Relaxed structures: Sn2Ge5

In Sn2Ge5, one Ge atom in 30 (site 3 of 10) was replaced by B, P or As. All runs used one cell of 42 atoms, in which the atoms and the lattice relaxed.

Sn2Ge5 (Cm), relaxed in r2SCAN:
{"group": "Cm", "cell": {"a": 7.286, "b": 4.206, "c": 24.157, "beta": 95.78}, "sites": [["Ge", "2a", 0.0718, 0.5, 0.7158], ["Ge", "2a", 0.1059, 0.5, 0.8175], ["Ge", "2a", 0.144, 0, 0.4321], ["Ge", "2a", 0.1782, 0, 0.5343], ["Ge", "2a", 0.2163, 0.5, 0.1488], ["Ge", "2a", 0.2504, 0.5, 0.251], ["Ge", "2a", 0.3225, 0, 0.9675], ["Ge", "2a", 0.3553, 0.5, 0.5658], ["Ge", "2a", 0.4275, 0, 0.2824], ["Ge", "2a", 0.4997, 0.5, 0.9991], ["Sn", "2a", 0.0366, 0, 0.1096], ["Sn", "2a", 0.2857, 0, 0.857], ["Sn", "2a", 0.3919, 0.5, 0.6762], ["Sn", "2a", 0.4642, 0, 0.3928]]}

Sn2Ge5 (Cm), relaxed in PBEsol:
{"group": "Cm", "cell": {"a": 7.277, "b": 4.198, "c": 24.124, "beta": 95.79}, "sites": [["Ge", "2a", 0.0002, 0, 0.001], ["Ge", "2a", 0.0725, 0.5, 0.7178], ["Ge", "2a", 0.1447, 0, 0.4344], ["Ge", "2a", 0.1775, 0.5, 0.0323], ["Ge", "2a", 0.2496, 0, 0.7488], ["Ge", "2a", 0.2836, 0, 0.8512], ["Ge", "2a", 0.3219, 0.5, 0.4655], ["Ge", "2a", 0.356, 0.5, 0.5679], ["Ge", "2a", 0.3941, 0, 0.1824], ["Ge", "2a", 0.4281, 0, 0.2843], ["Sn", "2a", 0.0359, 0.5, 0.6074], ["Sn", "2a", 0.1082, 0, 0.324], ["Sn", "2a", 0.2141, 0.5, 0.1427], ["Sn", "2a", 0.4635, 0.5, 0.8905]]}

Sn2Ge5 (Cm), relaxed in HSE06:
{"group": "Cm", "cell": {"a": 7.285, "b": 4.206, "c": 24.189, "beta": 95.77}, "sites": [["Ge", "2a", 0.0003, 0, 0.0008], ["Ge", "2a", 0.0725, 0.5, 0.7174], ["Ge", "2a", 0.1447, 0, 0.4339], ["Ge", "2a", 0.1775, 0.5, 0.0327], ["Ge", "2a", 0.2497, 0, 0.7491], ["Ge", "2a", 0.2838, 0, 0.8514], ["Ge", "2a", 0.3219, 0.5, 0.4656], ["Ge", "2a", 0.356, 0.5, 0.5679], ["Ge", "2a", 0.3942, 0, 0.1824], ["Ge", "2a", 0.4281, 0, 0.2843], ["Sn", "2a", 0.0357, 0.5, 0.6071], ["Sn", "2a", 0.1079, 0, 0.3237], ["Sn", "2a", 0.2144, 0.5, 0.1431], ["Sn", "2a", 0.4635, 0.5, 0.8905]]}

B substituting for Ge (site 3 of 10) in Sn2Ge5 (Cm), 1 in 30, relaxed in r2SCAN:
42
Lattice="0.0017 7.2161 -0.0005 6.2502 -3.6066 -0.0005 -2.0813 -1.2016 -23.9011" pbc="T T T"
Sn 2.085 -1.189 -21.354
Sn -0.006 2.402 -21.354
Sn 4.18 2.401 -21.354
Ge 0.001 0.002 -20.371
Ge 4.17 0.001 -20.372
Ge 2.088 3.61 -20.4
Ge 0 0.002 -17.92
Ge 4.169 0 -17.921
Ge 2.088 3.61 -17.94
Ge 2.086 1.207 -17.157
Ge 0.005 4.81 -17.157
Ge 4.166 -2.405 -17.146
Sn 4.167 -2.404 -14.489
Sn 2.086 1.206 -14.507
Sn 0.005 4.811 -14.507
Ge 2.079 -1.196 -13.533
Ge 0.007 2.409 -13.533
Ge 4.171 2.4 -13.533
Ge 2.077 -1.197 -11.077
Ge 0.009 2.41 -11.077
Ge 4.17 2.398 -11.078
Ge -0.015 0.01 -10.3
Ge 4.168 -0.017 -10.3
Ge 2.101 3.618 -10.302
Sn 4.169 -0.064 -7.648
Sn -0.055 0.034 -7.648
Sn 2.143 3.642 -7.649
Ge 2.085 1.204 -6.74
Ge 0.002 4.811 -6.74
Ge 4.168 -2.404 -6.444
B 4.168 -2.404 -4.356
Ge 2.085 1.204 -4.309
Ge 0.002 4.811 -4.309
Sn 2.3 -1.327 -3.551
Sn -0.216 2.28 -3.55
Sn 4.168 2.657 -3.551
Ge 2.101 -1.212 -0.889
Ge -0.017 2.395 -0.888
Ge 4.168 2.427 -0.89
Ge 0.009 -0.006 -0.107
Ge 4.167 0.011 -0.107
Ge 2.076 3.604 -0.107

B substituting for Ge (site 3 of 10) in Sn2Ge5 (Cm), 1 in 30, relaxed in PBEsol:
42
Lattice="0.0023 7.2083 -0.0009 6.2437 -3.6021 -0.0009 -2.0771 -1.1992 -23.8324" pbc="T T T"
Sn 2.085 -1.185 -21.301
Sn -0.004 2.4 -21.301
Sn 4.18 2.399 -21.302
Ge 0.003 0.003 -20.314
Ge 4.167 0.002 -20.314
Ge 2.088 3.608 -20.347
Ge 0.001 0.003 -17.862
Ge 4.166 0.001 -17.863
Ge 2.088 3.608 -17.887
Ge 4.163 -2.401 -17.103
Ge 2.085 1.207 -17.117
Ge 0.008 4.806 -17.117
Sn 2.085 1.206 -14.471
Sn 0.007 4.806 -14.471
Sn 4.164 -2.401 -14.45
Ge 2.077 -1.193 -13.491
Ge 0.009 2.407 -13.491
Ge 4.168 2.397 -13.492
Ge 2.075 -1.194 -11.035
Ge 0.011 2.409 -11.035
Ge 4.167 2.395 -11.036
Ge -0.014 0.011 -10.273
Ge 4.165 -0.016 -10.273
Ge 2.101 3.615 -10.275
Sn 4.165 -0.067 -7.627
Sn -0.058 0.036 -7.626
Sn 2.146 3.642 -7.628
Ge 2.083 1.203 -6.717
Ge 0.003 4.806 -6.717
Ge 4.164 -2.4 -6.413
B 4.164 -2.401 -4.334
Ge 2.083 1.203 -4.284
Ge 0.003 4.806 -4.284
Sn 2.305 -1.329 -3.542
Sn -0.222 2.274 -3.541
Sn 4.164 2.662 -3.543
Ge 2.098 -1.21 -0.886
Ge -0.016 2.393 -0.885
Ge 4.164 2.423 -0.887
Ge 0.009 -0.006 -0.118
Ge 4.163 0.012 -0.119
Ge 2.074 3.6 -0.119

B substituting for Ge (site 3 of 10) in Sn2Ge5 (Cm), 1 in 30, relaxed in HSE06:
42
Lattice="0.0018 7.2181 -0.0005 6.2519 -3.6075 -0.0005 -2.0819 -1.202 -23.9153" pbc="T T T"
Sn 2.086 -1.189 -21.369
Sn -0.006 2.402 -21.369
Sn 4.181 2.402 -21.37
Ge 0.001 0.002 -20.387
Ge 4.171 0.001 -20.388
Ge 2.088 3.611 -20.416
Ge 2.088 3.611 -17.951
Ge 0.001 0.002 -17.931
Ge 4.17 0.001 -17.932
Ge 4.167 -2.405 -17.154
Ge 2.086 1.207 -17.166
Ge 0.005 4.812 -17.166
Sn 4.168 -2.405 -14.498
Sn 2.087 1.207 -14.515
Sn 0.005 4.812 -14.515
Ge 2.08 -1.197 -13.544
Ge 0.007 2.41 -13.543
Ge 4.172 2.401 -13.544
Ge 2.078 -1.197 -11.083
Ge 0.009 2.411 -11.083
Ge 4.171 2.399 -11.083
Ge -0.015 0.01 -10.304
Ge 4.17 -0.017 -10.304
Ge 2.102 3.619 -10.305
Sn 4.17 -0.065 -7.652
Sn -0.056 0.034 -7.652
Sn 2.145 3.644 -7.653
Ge 2.085 1.204 -6.742
Ge 0.002 4.812 -6.742
Ge 4.169 -2.405 -6.443
B 4.169 -2.404 -4.356
Ge 2.085 1.204 -4.307
Ge 0.002 4.812 -4.307
Sn 2.304 -1.33 -3.553
Sn -0.22 2.279 -3.552
Sn 4.169 2.662 -3.553
Ge 2.102 -1.213 -0.892
Ge -0.017 2.396 -0.891
Ge 4.169 2.428 -0.893
Ge 0.009 -0.006 -0.108
Ge 4.168 0.012 -0.108
Ge 2.076 3.604 -0.108

P substituting for Ge (site 3 of 10) in Sn2Ge5 (Cm), 1 in 30, relaxed in r2SCAN:
42
Lattice="0.0061 7.2788 0.0024 6.3067 -3.6341 0.0024 -2.1181 -1.2229 -24.0717" pbc="T T T"
Sn 2.092 -1.212 -21.424
Sn -0.012 2.418 -21.424
Sn 4.203 2.421 -21.422
Ge -0.012 -0.006 -20.479
Ge 4.195 -0.004 -20.476
Ge 2.095 3.635 -20.49
Ge -0.009 -0.005 -18.018
Ge 4.198 -0.002 -18.016
Ge 2.098 3.636 -18.024
Ge 4.194 -2.429 -17.264
Ge 2.094 1.209 -17.27
Ge -0.006 4.847 -17.27
Sn 4.196 -2.427 -14.604
Sn 2.097 1.211 -14.613
Sn -0.003 4.848 -14.613
Ge 2.089 -1.214 -13.665
Ge -0.005 2.422 -13.664
Ge 4.2 2.42 -13.662
Ge 2.09 -1.212 -11.205
Ge -0.002 2.424 -11.205
Ge 4.202 2.42 -11.203
Ge -0.02 0.001 -10.455
Ge 4.197 -0.015 -10.453
Ge 2.108 3.642 -10.454
Sn -0.008 0 -7.798
Sn 4.202 -0.003 -7.795
Sn 2.106 3.641 -7.796
Ge 2.098 1.212 -6.874
Ge -0.002 4.849 -6.874
Ge 4.198 -2.426 -6.803
P 4.203 -2.424 -4.398
Ge 2.102 1.214 -4.433
Ge 0.002 4.851 -4.433
Sn 2.117 -1.225 -3.434
Sn -0.02 2.414 -3.433
Sn 4.204 2.449 -3.432
Ge 2.126 -1.223 -0.772
Ge -0.017 2.415 -0.771
Ge 4.211 2.456 -0.77
Ge 0.012 -0.007 -0.02
Ge 4.207 0.017 -0.018
Ge 2.097 3.636 -0.017

P substituting for Ge (site 3 of 10) in Sn2Ge5 (Cm), 1 in 30, relaxed in PBEsol:
42
Lattice="0.0069 7.2652 0.0026 6.2953 -3.6267 0.0026 -2.1158 -1.2216 -24.0321" pbc="T T T"
Sn 2.087 -1.208 -21.394
Sn -0.014 2.412 -21.394
Sn 4.196 2.415 -21.391
Ge 2.09 3.627 -20.459
Ge -0.014 -0.007 -20.444
Ge 4.186 -0.005 -20.441
Ge -0.01 -0.005 -17.985
Ge 4.19 -0.002 -17.982
Ge 2.094 3.63 -17.994
Ge 4.185 -2.424 -17.237
Ge 2.09 1.207 -17.245
Ge -0.006 4.837 -17.245
Sn 4.188 -2.423 -14.582
Sn 2.092 1.21 -14.594
Sn -0.002 4.838 -14.594
Ge 2.084 -1.211 -13.641
Ge -0.005 2.418 -13.641
Ge 4.192 2.414 -13.639
Ge 2.084 -1.209 -11.182
Ge 0 2.421 -11.182
Ge 4.195 2.414 -11.18
Ge -0.023 0.002 -10.439
Ge 4.19 -0.017 -10.436
Ge 2.107 3.637 -10.438
Sn -0.01 0.001 -7.787
Sn 4.195 -0.006 -7.785
Sn 2.105 3.636 -7.786
Ge 2.095 1.21 -6.866
Ge -0.001 4.84 -6.866
Ge 4.19 -2.421 -6.783
P 4.195 -2.419 -4.384
Ge 2.099 1.212 -4.425
Ge 0.003 4.842 -4.425
Sn 2.115 -1.224 -3.425
Sn -0.022 2.408 -3.423
Sn 4.197 2.448 -3.422
Ge 2.123 -1.221 -0.768
Ge -0.018 2.41 -0.766
Ge 4.203 2.453 -0.765
Ge 0.014 -0.008 -0.022
Ge 4.199 0.02 -0.02
Ge 2.091 3.628 -0.019

P substituting for Ge (site 3 of 10) in Sn2Ge5 (Cm), 1 in 30, relaxed in HSE06:
42
Lattice="0.0059 7.2825 0.0023 6.3098 -3.6362 0.0023 -2.1186 -1.2232 -24.0812" pbc="T T T"
Sn 2.094 -1.212 -21.435
Sn -0.011 2.42 -21.435
Sn 4.205 2.423 -21.433
Ge -0.012 -0.006 -20.492
Ge 4.197 -0.004 -20.489
Ge 2.096 3.637 -20.502
Ge -0.008 -0.005 -18.026
Ge 4.2 -0.002 -18.023
Ge 2.099 3.638 -18.031
Ge 4.197 -2.43 -17.27
Ge 2.096 1.21 -17.275
Ge -0.005 4.849 -17.275
Sn 4.199 -2.428 -14.611
Sn 2.098 1.212 -14.618
Sn -0.003 4.85 -14.618
Ge 2.091 -1.215 -13.672
Ge -0.005 2.424 -13.672
Ge 4.202 2.422 -13.67
Ge 2.091 -1.213 -11.206
Ge -0.002 2.425 -11.207
Ge 4.204 2.421 -11.204
Ge -0.02 0.002 -10.455
Ge 4.2 -0.015 -10.453
Ge 2.109 3.644 -10.454
Sn -0.008 0 -7.798
Sn 4.205 -0.003 -7.796
Sn 2.107 3.643 -7.796
Ge 2.1 1.212 -6.877
Ge -0.001 4.852 -6.877
Ge 4.201 -2.428 -6.804
P 4.205 -2.425 -4.396
Ge 2.103 1.214 -4.431
Ge 0.002 4.854 -4.431
Sn 2.121 -1.228 -3.437
Sn -0.023 2.413 -3.436
Sn 4.206 2.454 -3.435
Ge 2.128 -1.224 -0.776
Ge -0.017 2.416 -0.775
Ge 4.213 2.458 -0.774
Ge 0.012 -0.007 -0.022
Ge 4.209 0.017 -0.019
Ge 2.098 3.637 -0.018

As substituting for Ge (site 3 of 10) in Sn2Ge5 (Cm), 1 in 30, relaxed in r2SCAN:
42
Lattice="0.0062 7.2901 0.0024 6.3165 -3.6397 0.0024 -2.1215 -1.2248 -24.1256" pbc="T T T"
Sn 2.095 -1.217 -21.457
Sn -0.009 2.424 -21.457
Sn 4.207 2.427 -21.455
Ge -0.012 -0.007 -20.519
Ge 4.201 -0.003 -20.516
Ge 2.098 3.64 -20.52
Ge -0.008 -0.005 -18.057
Ge 4.205 -0.001 -18.054
Ge 2.101 3.642 -18.056
Ge 4.202 -2.432 -17.305
Ge 2.098 1.211 -17.306
Ge -0.006 4.855 -17.306
Sn 4.203 -2.431 -14.647
Sn 2.1 1.213 -14.648
Sn -0.003 4.855 -14.648
Ge 2.095 -1.218 -13.706
Ge -0.007 2.425 -13.705
Ge 4.206 2.427 -13.704
Ge 2.097 -1.217 -11.246
Ge -0.005 2.426 -11.246
Ge 4.208 2.428 -11.243
Ge -0.013 -0.003 -10.497
Ge 4.204 -0.007 -10.495
Ge 2.104 3.644 -10.496
Sn 0.006 -0.008 -7.84
Sn 4.209 0.013 -7.837
Sn 2.096 3.639 -7.838
Ge 4.205 -2.43 -6.91
Ge 2.102 1.214 -6.89
Ge -0.001 4.857 -6.89
As 4.209 -2.428 -4.41
Ge 2.105 1.215 -4.44
Ge 0.002 4.859 -4.44
Sn 2.069 -1.198 -3.41
Sn 0.031 2.447 -3.409
Sn 4.21 2.394 -3.407
Ge 2.121 -1.219 -0.751
Ge -0.007 2.425 -0.75
Ge 4.218 2.45 -0.748
Ge 0.008 -0.004 0
Ge 4.214 0.013 0.002
Ge 2.104 3.644 0.003

As substituting for Ge (site 3 of 10) in Sn2Ge5 (Cm), 1 in 30, relaxed in PBEsol:
42
Lattice="0.007 7.2767 0.0027 6.3053 -3.6322 0.0027 -2.1193 -1.2236 -24.087" pbc="T T T"
Sn 2.09 -1.215 -21.427
Sn -0.011 2.418 -21.427
Sn 4.199 2.422 -21.425
Ge -0.014 -0.008 -20.485
Ge 4.192 -0.004 -20.482
Ge 2.093 3.632 -20.489
Ge -0.009 -0.005 -18.024
Ge 4.197 -0.001 -18.022
Ge 2.097 3.635 -18.025
Ge 4.193 -2.428 -17.28
Ge 2.093 1.208 -17.282
Ge -0.007 4.845 -17.282
Sn 4.195 -2.426 -14.626
Sn 2.096 1.211 -14.629
Sn -0.003 4.846 -14.629
Ge 2.09 -1.216 -13.683
Ge -0.007 2.42 -13.683
Ge 4.198 2.422 -13.681
Ge 2.092 -1.213 -11.224
Ge -0.004 2.422 -11.224
Ge 4.201 2.422 -11.221
Ge -0.015 -0.002 -10.482
Ge 4.196 -0.008 -10.48
Ge 2.102 3.638 -10.481
Sn 0.005 -0.007 -7.831
Sn 4.203 0.012 -7.828
Sn 2.094 3.633 -7.828
Ge 4.198 -2.425 -6.894
Ge 2.099 1.212 -6.881
Ge -0.001 4.848 -6.881
As 4.202 -2.423 -4.398
Ge 2.102 1.213 -4.433
Ge 0.002 4.85 -4.433
Sn 2.065 -1.196 -3.399
Sn 0.03 2.442 -3.398
Sn 4.203 2.39 -3.396
Ge 2.118 -1.217 -0.745
Ge -0.008 2.419 -0.744
Ge 4.211 2.447 -0.743
Ge 0.01 -0.005 -0.002
Ge 4.206 0.015 0.001
Ge 2.099 3.636 0.002

As substituting for Ge (site 3 of 10) in Sn2Ge5 (Cm), 1 in 30, relaxed in HSE06:
42
Lattice="0.006 7.2941 0.0023 6.3199 -3.6419 0.0023 -2.122 -1.2251 -24.1355" pbc="T T T"
Sn 2.097 -1.218 -21.469
Sn -0.008 2.425 -21.469
Sn 4.209 2.429 -21.467
Ge -0.011 -0.007 -20.532
Ge 4.204 -0.003 -20.53
Ge 2.099 3.642 -20.533
Ge -0.008 -0.005 -18.064
Ge 4.207 -0.001 -18.062
Ge 2.102 3.644 -18.063
Ge 4.204 -2.433 -17.312
Ge 2.099 1.211 -17.312
Ge -0.006 4.858 -17.312
Sn 4.206 -2.432 -14.653
Sn 2.101 1.213 -14.654
Sn -0.003 4.858 -14.654
Ge 2.097 -1.219 -13.714
Ge -0.007 2.426 -13.713
Ge 4.208 2.429 -13.712
Ge 2.098 -1.217 -11.247
Ge -0.005 2.427 -11.248
Ge 4.21 2.429 -11.245
Ge -0.013 -0.003 -10.498
Ge 4.206 -0.007 -10.495
Ge 2.106 3.646 -10.496
Sn 0.006 -0.007 -7.84
Sn 4.212 0.012 -7.838
Sn 2.097 3.641 -7.838
Ge 4.208 -2.431 -6.911
Ge 2.104 1.214 -6.893
Ge -0.001 4.86 -6.893
As 4.211 -2.429 -4.409
Ge 2.106 1.215 -4.439
Ge 0.001 4.862 -4.439
Sn 2.072 -1.2 -3.413
Sn 0.028 2.446 -3.412
Sn 4.212 2.398 -3.41
Ge 2.123 -1.22 -0.754
Ge -0.008 2.426 -0.753
Ge 4.22 2.452 -0.752
Ge 0.008 -0.004 -0.002
Ge 4.216 0.013 0.001
Ge 2.105 3.646 0.002
